Crystal record: In2GaAlSb3P (Cm)

This crystal was derived from In2GaAlAs4 (Cm; itself made from InAs by substitution) by replacing 25% of the As by P in an ordered pattern, then replacing As by Sb.

The geometry is from r2SCAN (our DFT code, 500 eV cutoff) under symmetry constraints. Values from the hybrid HSE06 (our DFT code) and PBEsol (our DFT code) follow a separate relaxation.

Computing times, on virtual CPUs of a shared AMD EPYC server
Method | k-points | One run
r2SCAN (our DFT code) | 6×6×4 | 92 s on 1 CPU
PBEsol (our DFT code) | 6×6×4 | 58 s on 1 CPU
r2SCAN+D3(BJ) (our DFT code) | 6×6×4 | 63 s on 1 CPU
rMS-RPBEl (VASP) | 6×6×4 | not given
B3PW91 (VASP) | 4×4×2 | not given
HSE06 (our DFT code) | 4×4×2 | 1.8 min on 1 CPU
One run is the wall time to compute the 8-atom cell from scratch, at fixed geometry with those k-points, plus any analysis of its bands, orbitals and charges, which differs between methods. Semilocal runs correct the energies, forces and stresses of HSE06 (our DFT code) for a coarse k-mesh, and a single run's time leaves them out.

Spin-orbit coupling is left out of the properties listed below, though the crystal holds Sb. The formation energy's elemental references include orthorhombic P. The HSE06 k-mesh is coarse, which can put its gap about 0.05 eV off.

data_In2GaAlSb3P
_symmetry_space_group_name_H-M 'Cm'
_symmetry_Int_Tables_number 8
_cell_length_a 14.522
_cell_length_b 4.38
_cell_length_c 7.564
_cell_angle_alpha 90
_cell_angle_beta 99.81
_cell_angle_gamma 90
loop_
_atom_site_label
_atom_site_fract_x
_atom_site_fract_y
_atom_site_fract_z
Al1 0.3098 0 0.4416
Ga1 0.0566 0 0.7042
P1 0.0049 0 0.9886
Sb1 0.7556 0 0.256
Sb2 0.4962 0 0.5131
Sb3 0.2426 0 0.743
In1 0.5586 0 0.1697
In2 0.8257 0 0.9338

At 0 K, r2SCAN finds no imaginary vibration at the zone centre.

Band gap (eV): r2SCAN gives 0.18, HSE06 gives 0.50, PBEsol gives 0.00
Formation energy (eV/atom): r2SCAN gives −0.262, HSE06 gives −0.258, PBEsol gives −0.115
Volume per atom (Å³): r2SCAN gives 29.63, HSE06 gives 29.57, PBEsol gives 29.25
Bulk modulus (GPa): PBEsol gives 52

The r2SCAN gap is so narrow that the bands may be crossed or inverted. Local-orbital vdW-DF in the program SIESTA disagrees on the volume per atom, giving 32.57 Å³. The hybrid B3PW91 in the program VASP disagrees on the band gap, giving 0.76 eV.